Relaxed structures: MnZnTe2

A uniaxial stress strained MnZnTe2 along [0001]. Positive strain is tensile. Indices refer to the conventional cell of the ordered crystal (R-3m). On the cubic axes of the simpler crystal in which Mn and Zn aren't told apart, [0001] is of the type <111>. The atoms and the rest of the lattice relaxed, so that the only stress is the imposed one.

MnZnTe2 (R-3m), +0.8% uniaxial strain along [0001], spin-polarized, relaxed in PBEsol (VASP):
{"group": "R-3m", "cell": {"a": 3.879, "c": 20.403}, "sites": [["Mn", "3a", 0, 0, 0], ["Te", "6c", 0, 0, 0.2549], ["Zn", "3b", 0, 0, 0.5]]}

MnZnTe2 (R-3m), +1.6% uniaxial strain along [0001], spin-polarized, relaxed in PBEsol (VASP):
{"group": "R-3m", "cell": {"a": 3.865, "c": 20.565}, "sites": [["Mn", "3a", 0, 0, 0], ["Te", "6c", 0, 0, 0.2551], ["Zn", "3b", 0, 0, 0.5]]}

MnZnTe2 (R-3m), +2.4% uniaxial strain along [0001], spin-polarized, relaxed in PBEsol (VASP):
{"group": "R-3m", "cell": {"a": 3.852, "c": 20.727}, "sites": [["Mn", "3a", 0, 0, 0], ["Te", "6c", 0, 0, 0.2555], ["Zn", "3b", 0, 0, 0.5]]}

MnZnTe2 (R-3m), +2.4% uniaxial strain along [0001], other dimensions held, spin-polarized, relaxed in PBEsol (VASP):
{"group": "R-3m", "cell": {"a": 3.891, "c": 20.727}, "sites": [["Mn", "3a", 0, 0, 0], ["Te", "6c", 0, 0, 0.2553], ["Zn", "3b", 0, 0, 0.5]]}
